Relaxed structures: CrSb2

In CrSb2, one Sb atom in 16 was replaced by Si, Se or Sn. All runs used one cell of 24 atoms, in which the atoms and the lattice relaxed.

Si substituting for Sb in CrSb2 (Pnnm), 1 in 16, spin-polarized, not the ground state, relaxed in PBE:
24
Lattice="-6.0605 6.9031 0 -6.0029 -6.8532 0 6.0317 -0.025 6.6709" pbc="T T T"
Sb -5.015 -4.419 0
Sb -7.156 -2.458 0
Cr -6.017 0.059 0
Sb -5.018 2.658 0
Si -7.107 4.394 0
Cr -6.125 6.751 0
Cr -2.952 -3.407 1.49
Sb -4.109 -0.958 1.661
Sb -7.946 1.012 1.667
Sb -1.964 0.951 1.656
Sb -4.103 5.935 1.663
Cr -3.011 3.458 1.766
Sb -4.911 -4.356 3.249
Sb -1.056 -2.491 3.161
Cr 0.003 0.002 3.294
Cr -6.028 0.027 3.377
Sb -4.94 2.522 3.422
Sb -1.084 4.387 3.51
Cr -2.982 -3.42 4.905
Sb -1.935 -5.927 5.015
Sb 1.923 -0.983 5.01
Sb -4.074 -0.943 5.008
Sb -1.914 0.987 5.004
Cr -2.981 3.471 5.181

Se substituting for Sb in CrSb2 (Pnnm), 1 in 16, spin-polarized, not the ground state, relaxed in PBE:
24
Lattice="-5.8764 6.8476 0 -5.8292 -6.8063 0 5.8528 -0.0207 7.0498" pbc="T T T"
Sb -4.77 -4.403 0
Sb -6.916 -2.461 0
Cr -5.872 0.026 0
Sb -4.802 2.49 0
Se -6.951 4.305 0
Cr -5.945 6.719 0
Cr -2.801 -3.347 1.629
Cr -2.967 3.43 1.716
Sb -4.031 -0.921 1.758
Sb -7.692 0.971 1.773
Sb -1.866 0.957 1.754
Sb -4.042 5.901 1.781
Sb -4.707 -4.291 3.439
Cr -5.856 0.037 3.538
Cr -0.003 0.016 3.512
Sb -1.12 4.35 3.457
Sb -1.097 -2.477 3.593
Sb -4.731 2.536 3.611
Sb -1.843 -5.87 5.296
Cr -2.943 -3.397 5.334
Sb -4.019 -0.926 5.269
Sb 1.822 -0.941 5.292
Sb -1.839 0.951 5.277
Cr -2.824 3.48 5.421

Sn substituting for Sb in CrSb2 (Pnnm), 1 in 16, spin-polarized, not the ground state, relaxed in PBE:
24
Lattice="-6.058 6.929 0 -6.0622 -6.9326 0 6.0601 0.0018 6.7611" pbc="T T T"
Cr -6.039 -6.879 0
Sb -5.036 -4.382 0
Sb -7.203 -2.487 0
Cr -6.047 0.005 0
Sb -4.929 2.51 0
Sn -7.081 4.47 0
Cr -3.059 -3.481 1.638
Sb -4.121 -0.968 1.69
Sb -1.948 0.946 1.693
Sb -7.994 0.959 1.683
Cr -3.012 3.46 1.738
Sb -4.105 5.967 1.675
Sb -1.095 -2.526 3.294
Sb -4.981 -4.436 3.372
Cr -6.061 -0.02 3.399
Cr 0 -0.018 3.362
Sb -4.979 2.495 3.389
Sb -1.092 4.405 3.467
Cr -3.014 -3.471 5.023
Sb -1.95 -5.985 5.068
Sb -4.107 -0.964 5.086
Sb 1.94 -0.966 5.071
Sb -1.934 0.96 5.078
Cr -3.057 3.449 5.123
